Relaxed structures: Mg3Lu4Al

Biaxial strain was applied to Mg3Lu4Al in the (001) plane. Positive strain is tensile. The atoms and the rest of the lattice relaxed, so that the only stress is the imposed one.

Mg3Lu4Al (P4/mmm), relaxed in r2SCAN+D3(BJ)+SOC:
{"group": "P4/mmm", "cell": {"a": 3.615, "c": 14.623}, "sites": [["Al", "1d", 0.5, 0.5, 0.5], ["Lu", "2g", 0, 0, 0.1291], ["Lu", "2g", 0, 0, 0.3849], ["Mg", "1c", 0.5, 0.5, 0], ["Mg", "2h", 0.5, 0.5, 0.2569]]}

Mg3Lu4Al (P4/mmm), -1.2% biaxial strain in the (001) plane, relaxed in r2SCAN:
{"group": "P4/mmm", "cell": {"a": 3.603, "c": 14.971}, "sites": [["Al", "1d", 0.5, 0.5, 0.5], ["Lu", "2g", 0, 0, 0.1297], ["Lu", "2g", 0, 0, 0.3858], ["Mg", "1c", 0.5, 0.5, 0], ["Mg", "2h", 0.5, 0.5, 0.2575]]}

Mg3Lu4Al (P4/mmm), -1.2% biaxial strain in the (001) plane, relaxed in PBEsol:
{"group": "P4/mmm", "cell": {"a": 3.553, "c": 14.989}, "sites": [["Al", "1d", 0.5, 0.5, 0.5], ["Lu", "2g", 0, 0, 0.1294], ["Lu", "2g", 0, 0, 0.3862], ["Mg", "1c", 0.5, 0.5, 0], ["Mg", "2h", 0.5, 0.5, 0.2574]]}

Mg3Lu4Al (P4/mmm), -1.2% biaxial strain in the (001) plane, relaxed in r2SCAN+D3(BJ)+SOC:
{"group": "P4/mmm", "cell": {"a": 3.571, "c": 14.861}, "sites": [["Al", "1d", 0.5, 0.5, 0.5], ["Lu", "2g", 0, 0, 0.1295], ["Lu", "2g", 0, 0, 0.3854], ["Mg", "1c", 0.5, 0.5, 0], ["Mg", "2h", 0.5, 0.5, 0.2573]]}

Mg3Lu4Al (P4/mmm), -1.2% biaxial strain in the (001) plane, relaxed in HSE06:
{"group": "P4/mmm", "cell": {"a": 3.629, "c": 15.073}, "sites": [["Al", "1d", 0.5, 0.5, 0.5], ["Lu", "2g", 0, 0, 0.1297], ["Lu", "2g", 0, 0, 0.3858], ["Mg", "1c", 0.5, 0.5, 0], ["Mg", "2h", 0.5, 0.5, 0.2576]]}

Mg3Lu4Al (P4/mmm), +1.2% biaxial strain in the (001) plane, relaxed in r2SCAN:
{"group": "P4/mmm", "cell": {"a": 3.69, "c": 14.529}, "sites": [["Al", "1d", 0.5, 0.5, 0.5], ["Lu", "2g", 0, 0, 0.129], ["Lu", "2g", 0, 0, 0.3847], ["Mg", "1c", 0.5, 0.5, 0], ["Mg", "2h", 0.5, 0.5, 0.2569]]}

Mg3Lu4Al (P4/mmm), +1.2% biaxial strain in the (001) plane, relaxed in PBEsol:
{"group": "P4/mmm", "cell": {"a": 3.64, "c": 14.478}, "sites": [["Al", "1d", 0.5, 0.5, 0.5], ["Lu", "2g", 0, 0, 0.1288], ["Lu", "2g", 0, 0, 0.3849], ["Mg", "1c", 0.5, 0.5, 0], ["Mg", "2h", 0.5, 0.5, 0.2568]]}

Mg3Lu4Al (P4/mmm), +1.2% biaxial strain in the (001) plane, relaxed in r2SCAN+D3(BJ)+SOC:
{"group": "P4/mmm", "cell": {"a": 3.658, "c": 14.422}, "sites": [["Al", "1d", 0.5, 0.5, 0.5], ["Lu", "2g", 0, 0, 0.129], ["Lu", "2g", 0, 0, 0.3844], ["Mg", "1c", 0.5, 0.5, 0], ["Mg", "2h", 0.5, 0.5, 0.2567]]}

Mg3Lu4Al (P4/mmm), +1.2% biaxial strain in the (001) plane, relaxed in HSE06:
{"group": "P4/mmm", "cell": {"a": 3.717, "c": 14.654}, "sites": [["Al", "1d", 0.5, 0.5, 0.5], ["Lu", "2g", 0, 0, 0.1305], ["Lu", "2g", 0, 0, 0.3847], ["Mg", "1c", 0.5, 0.5, 0], ["Mg", "2h", 0.5, 0.5, 0.2576]]}

Mg3Lu4Al (P4/mmm), +2.4% biaxial strain in the (001) plane, relaxed in r2SCAN:
{"group": "P4/mmm", "cell": {"a": 3.734, "c": 14.354}, "sites": [["Al", "1d", 0.5, 0.5, 0.5], ["Lu", "2g", 0, 0, 0.1288], ["Lu", "2g", 0, 0, 0.3844], ["Mg", "1c", 0.5, 0.5, 0], ["Mg", "2h", 0.5, 0.5, 0.2568]]}

Mg3Lu4Al (P4/mmm), +2.4% biaxial strain in the (001) plane, relaxed in PBEsol:
{"group": "P4/mmm", "cell": {"a": 3.683, "c": 14.272}, "sites": [["Al", "1d", 0.5, 0.5, 0.5], ["Lu", "2g", 0, 0, 0.1286], ["Lu", "2g", 0, 0, 0.3845], ["Mg", "1c", 0.5, 0.5, 0], ["Mg", "2h", 0.5, 0.5, 0.2567]]}

Mg3Lu4Al (P4/mmm), +2.4% biaxial strain in the (001) plane, relaxed in r2SCAN+D3(BJ)+SOC:
{"group": "P4/mmm", "cell": {"a": 3.702, "c": 14.246}, "sites": [["Al", "1d", 0.5, 0.5, 0.5], ["Lu", "2g", 0, 0, 0.1288], ["Lu", "2g", 0, 0, 0.3841], ["Mg", "1c", 0.5, 0.5, 0], ["Mg", "2h", 0.5, 0.5, 0.2566]]}

Mg3Lu4Al (P4/mmm), +2.4% biaxial strain in the (001) plane, relaxed in HSE06:
{"group": "P4/mmm", "cell": {"a": 3.761, "c": 14.478}, "sites": [["Al", "1d", 0.5, 0.5, 0.5], ["Lu", "2g", 0, 0, 0.131], ["Lu", "2g", 0, 0, 0.3841], ["Mg", "1c", 0.5, 0.5, 0], ["Mg", "2h", 0.5, 0.5, 0.2575]]}

Mg3Lu4Al (P4/mmm), +2.4% biaxial strain in the (001) plane, other dimensions held, relaxed in r2SCAN:
{"group": "P4/mmm", "cell": {"a": 3.734, "c": 14.728}, "sites": [["Al", "1d", 0.5, 0.5, 0.5], ["Lu", "2g", 0, 0, 0.1292], ["Lu", "2g", 0, 0, 0.3855], ["Mg", "1c", 0.5, 0.5, 0], ["Mg", "2h", 0.5, 0.5, 0.2573]]}

Mg3Lu4Al (P4/mmm), +2.4% biaxial strain in the (001) plane, other dimensions held, relaxed in PBEsol:
{"group": "P4/mmm", "cell": {"a": 3.683, "c": 14.716}, "sites": [["Al", "1d", 0.5, 0.5, 0.5], ["Lu", "2g", 0, 0, 0.1292], ["Lu", "2g", 0, 0, 0.386], ["Mg", "1c", 0.5, 0.5, 0], ["Mg", "2h", 0.5, 0.5, 0.2574]]}

Mg3Lu4Al (P4/mmm), +2.4% biaxial strain in the (001) plane, other dimensions held, relaxed in r2SCAN+D3(BJ)+SOC:
{"group": "P4/mmm", "cell": {"a": 3.702, "c": 14.625}, "sites": [["Al", "1d", 0.5, 0.5, 0.5], ["Lu", "2g", 0, 0, 0.1292], ["Lu", "2g", 0, 0, 0.3852], ["Mg", "1c", 0.5, 0.5, 0], ["Mg", "2h", 0.5, 0.5, 0.2572]]}

Mg3Lu4Al (P4/mmm), +2.4% biaxial strain in the (001) plane, other dimensions held, relaxed in HSE06:
{"group": "P4/mmm", "cell": {"a": 3.761, "c": 14.844}, "sites": [["Al", "1d", 0.5, 0.5, 0.5], ["Lu", "2g", 0, 0, 0.1308], ["Lu", "2g", 0, 0, 0.3852], ["Mg", "1c", 0.5, 0.5, 0], ["Mg", "2h", 0.5, 0.5, 0.2579]]}
